Relaxed structures: WMoS2Se2

Biaxial strain was applied to WMoS2Se2 in the (0001) plane. Positive strain is tensile. Indices refer to the conventional cell of the ordered crystal (P-6m2). The atoms and the rest of the lattice relaxed, so that the only stress is the imposed one.

WMoS2Se2 (P-6m2), +1% biaxial strain in the (0001) plane, relaxed in PBE+D3(BJ) (VASP):
{"group": "P-6m2", "cell": {"a": 3.247, "c": 12.369}, "sites": [["Mo", "1b", 0, 0, 0.5], ["S", "2i", "2/3", "1/3", 0.376], ["Se", "2g", 0, 0, 0.1374], ["W", "1e", "2/3", "1/3", 0]]}

WMoS2Se2 (P-6m2), +2% biaxial strain in the (0001) plane, relaxed in PBE+D3(BJ) (VASP):
{"group": "P-6m2", "cell": {"a": 3.279, "c": 12.326}, "sites": [["Mo", "1b", 0, 0, 0.5], ["S", "2i", "2/3", "1/3", 0.3763], ["Se", "2g", 0, 0, 0.1369], ["W", "1e", "2/3", "1/3", 0]]}
